Relaxed structures: VNi5

The outermost plane of Ni on both faces of a (110) film of VNi5 was replaced by Co, Cu or Pd. The film has 18 atoms in its cell. They relaxed, at the in-plane lattice that an earlier step gave it.

A (110) film of VNi5, about 9 Å thick ({311} on the underlying cubic axes), relaxed in PBEsol:
18
Lattice="4.9603 0 0 -1.2718 4.0991 0 0 0 21.3652" pbc="T T F"
Ni -0.006 3.692 6.593
Ni 2.489 3.738 6.594
Ni 2.479 1.474 7.516
V 0.002 1.422 7.582
Ni 1.234 3.285 8.587
Ni 3.706 3.268 8.622
Ni 1.252 1.071 9.625
Ni 3.745 1.062 9.627
V 0 2.908 10.683
Ni 2.48 2.908 10.683
Ni 0.019 0.646 11.741
Ni 2.487 0.655 11.738
Ni 1.255 2.548 12.743
Ni 3.726 2.531 12.779
Ni 3.753 0.243 13.849
V 1.27 0.295 13.783
Ni 0.006 2.124 14.773
Ni 2.472 2.078 14.772

A (110) film of VNi5, about 9 Å thick ({311} on the underlying cubic axes), relaxed in r2SCAN:
18
Lattice="4.9603 0 0 -1.2718 4.0991 0 0 0 21.3652" pbc="T T F"
Ni -0.002 3.68 6.571
Ni 2.492 3.73 6.571
Ni 2.479 1.468 7.503
V 0.002 1.415 7.567
Ni 1.236 3.283 8.575
Ni 3.706 3.265 8.612
Ni 1.253 1.068 9.62
Ni 3.745 1.058 9.625
V 0 2.908 10.683
Ni 2.48 2.908 10.683
Ni 0.019 0.649 11.746
Ni 2.487 0.659 11.741
Ni 3.724 2.533 12.79
Ni 1.254 2.552 12.753
V 1.27 0.302 13.798
Ni 3.753 0.25 13.862
Ni 0.002 2.136 14.794
Ni 2.469 2.087 14.794

A (110) film of VNi5, about 9 Å thick ({311} on the underlying cubic axes), with Co for the outermost Ni, spin-polarized, relaxed in PBEsol (doubtful):
18
Lattice="4.9603 0 0 -1.2718 4.0991 0 0 0 21.1801" pbc="T T F"
Co -0.057 3.737 6.507
Co 2.466 3.676 6.492
Ni 2.507 1.456 7.41
V 0.008 1.436 7.462
Ni 1.228 3.291 8.482
Ni 3.699 3.281 8.523
Ni 1.254 1.075 9.532
Ni 3.745 1.075 9.539
V 0 2.908 10.59
Ni 2.48 2.908 10.59
Ni 0.018 0.642 11.648
Ni 2.487 0.642 11.641
Ni 1.261 2.535 12.657
Ni 3.732 2.525 12.698
V 1.264 0.281 13.718
Ni 3.725 0.261 13.77
Co 0.057 2.079 14.673
Co 2.494 2.14 14.688

A (110) film of VNi5, about 9 Å thick ({311} on the underlying cubic axes), with Co for the outermost Ni, spin-polarized, relaxed in r2SCAN (doubtful):
18
Lattice="4.9603 0 0 -1.2718 4.0991 0 0 0 21.1801" pbc="T T F"
Co 2.444 3.592 6.409
Co -0.054 3.71 6.412
V 0.029 1.448 7.439
Ni 2.537 1.419 7.408
Ni 1.239 3.284 8.474
Ni 3.684 3.286 8.512
Ni 1.265 1.069 9.529
Ni 3.747 1.076 9.543
V 0 2.908 10.59
Ni 2.48 2.908 10.59
Ni 2.485 0.641 11.638
Ni 0.007 0.648 11.651
Ni 1.276 2.53 12.669
Ni 3.722 2.533 12.706
V 1.243 0.269 13.741
Ni 3.695 0.298 13.772
Co 0.054 2.106 14.768
Co 2.517 2.224 14.771

A (110) film of VNi5, about 9 Å thick ({311} on the underlying cubic axes), with Cu for the outermost Ni, relaxed in PBEsol:
18
Lattice="4.9603 0 0 -1.2718 4.0991 0 0 0 21.1801" pbc="T T F"
Cu 2.455 3.634 6.384
Cu -0.025 3.737 6.399
Ni 2.509 1.432 7.426
V -0.014 1.458 7.604
Ni 1.226 3.266 8.465
Ni 3.689 3.288 8.486
Ni 1.264 1.068 9.533
Ni 3.739 1.078 9.541
V 0 2.908 10.59
Ni 2.48 2.908 10.59
Ni 0.008 0.649 11.647
Ni 2.494 0.639 11.639
Ni 1.271 2.529 12.694
Ni 3.735 2.55 12.715
V 1.286 0.259 13.576
Ni 3.723 0.285 13.754
Cu 0.025 2.079 14.781
Cu 2.505 2.182 14.796

A (110) film of VNi5, about 9 Å thick ({311} on the underlying cubic axes), with Cu for the outermost Ni, relaxed in r2SCAN:
18
Lattice="4.9603 0 0 -1.2718 4.0991 0 0 0 21.1801" pbc="T T F"
Cu 2.454 3.62 6.357
Cu -0.027 3.735 6.372
Ni 2.512 1.424 7.407
V -0.017 1.451 7.597
Ni 1.226 3.263 8.448
Ni 3.686 3.286 8.473
Ni 1.265 1.065 9.529
Ni 3.736 1.076 9.538
V 0 2.908 10.59
Ni 2.48 2.908 10.59
Ni 2.496 0.642 11.643
Ni 0.006 0.652 11.651
Ni 1.274 2.53 12.707
Ni 3.734 2.553 12.732
V 1.289 0.266 13.583
Ni 3.72 0.294 13.773
Cu 0.027 2.081 14.808
Cu 2.506 2.196 14.824

A (110) film of VNi5, about 9 Å thick ({311} on the underlying cubic axes), with Pd for the outermost Ni, relaxed in PBEsol:
18
Lattice="4.9603 0 0 -1.2718 4.0991 0 0 0 21.1801" pbc="T T F"
Pd 2.518 3.773 6.237
Pd 0.036 3.495 6.259
Ni 2.445 1.484 7.433
V 0.019 1.4 7.538
Ni 1.236 3.297 8.496
Ni 3.706 3.268 8.519
Ni 1.255 1.071 9.538
Ni 3.747 1.062 9.534
V 0 2.908 10.59
Ni 2.48 2.908 10.59
Ni 0.017 0.646 11.642
Ni 2.485 0.655 11.646
Ni 1.254 2.549 12.661
Ni 3.725 2.519 12.684
V 1.253 0.318 13.642
Ni 3.787 0.233 13.747
Pd 2.442 2.043 14.943
Pd -0.036 2.321 14.921

A (110) film of VNi5, about 9 Å thick ({311} on the underlying cubic axes), with Pd for the outermost Ni, relaxed in r2SCAN:
18
Lattice="4.9603 0 0 -1.2718 4.0991 0 0 0 21.1801" pbc="T T F"
Pd 0.048 3.439 6.214
Pd 2.531 3.799 6.192
Ni 2.432 1.486 7.414
V 0.033 1.384 7.537
Ni 1.236 3.301 8.48
Ni 3.705 3.262 8.506
Ni 1.257 1.07 9.536
Ni 3.746 1.058 9.529
V 0 2.908 10.59
Ni 2.48 2.908 10.59
Ni 0.015 0.647 11.644
Ni 2.486 0.659 11.651
Ni 3.724 2.515 12.7
Ni 1.255 2.554 12.674
V 1.239 0.333 13.644
Ni 3.8 0.231 13.766
Pd 2.429 2.017 14.988
Pd -0.048 2.378 14.966
